Trigonal IrAsF6 from first principles

This crystal was derived from RuAuF6 (R-3) by replacing Ru by Ir, then replacing Au by As.

Method
Structure relaxed by PBEsol in the program Quantum ESPRESSO. Also run on that structure: r2SCAN+SOC (VASP). Relaxed separately: the hybrid HSE06 (VASP) and the machine-learned potential SevenNet-0.

Computing times, on virtual CPUs of a shared Intel Xeon server
Method | k-points | One run
PBEsol (Quantum ESPRESSO) | 6×6×6 | 2.1 min on 2 CPUs
r2SCAN (VASP) | 6×6×6 | not given
r2SCAN+SOC (VASP) | 6×6×6 | not given
mBEEF (VASP) | 6×6×6 | not given
HSE06 (VASP) | 3×3×3 | not given
LC-ωPBE (VASP) | 3×3×3 | not given
SevenNet-0 | n/a | under 1 s on 1 CPU
One run is the wall time to compute the 8-atom cell from scratch, at fixed geometry with those k-points, plus any analysis of its bands, orbitals and charges, which differs between methods. Semilocal runs correct the energies, forces and stresses of HSE06 (VASP) and LC-ωPBE (VASP) for a coarse k-mesh, and a single run's time leaves them out.

The HSE06 k-mesh is coarse, which can put its gap about 0.1 eV off.

Properties
Property | PBEsol | HSE06 | r2SCAN+SOC | SevenNet-0
Band gap (eV) | 1.31 | 3.29 | 1.68 | n/a
Formation energy (eV/atom) | −1.577 | −1.708 | n/a | −1.579
Volume per atom (Å³) | 13.41 | 14.09 | n/a | 14.25
Bulk modulus (GPa) | 30 | n/a | n/a | 30
Harmonic-mean electron mass (m_e) | 0.912 | 0.721 | n/a | n/a
Harmonic-mean hole mass (m_e) | 2.82 | 2.86 | n/a | n/a

In PBEsol the gap is indirect; the valence edge is mainly Ir d and F p. LC-ωPBE typically makes a semiconductor's gap 4.5 eV too wide. The hybrid LC-ωPBE in the program VASP disagrees on the band gap, giving 9.14 eV.

Stability
At 0 K, PBEsol finds no imaginary vibration at the zone centre, though SevenNet-0 finds it unstable, with imaginary vibration at the zone centre (down to 120i cm⁻¹).

Structure
data_IrAsF6
_symmetry_space_group_name_H-M 'R-3'
_symmetry_Int_Tables_number 148
_cell_length_a 5.135
_cell_length_b 5.135
_cell_length_c 14.098
_cell_angle_alpha 90
_cell_angle_beta 90
_cell_angle_gamma 120
loop_
_atom_site_label
_atom_site_fract_x
_atom_site_fract_y
_atom_site_fract_z
F1 0.0264 0.3404 0.0837
Ir1 0 0 0.5
As1 0 0 0

As has 6 F at 2.06 Å; Ir has 6 F at 2.00 Å.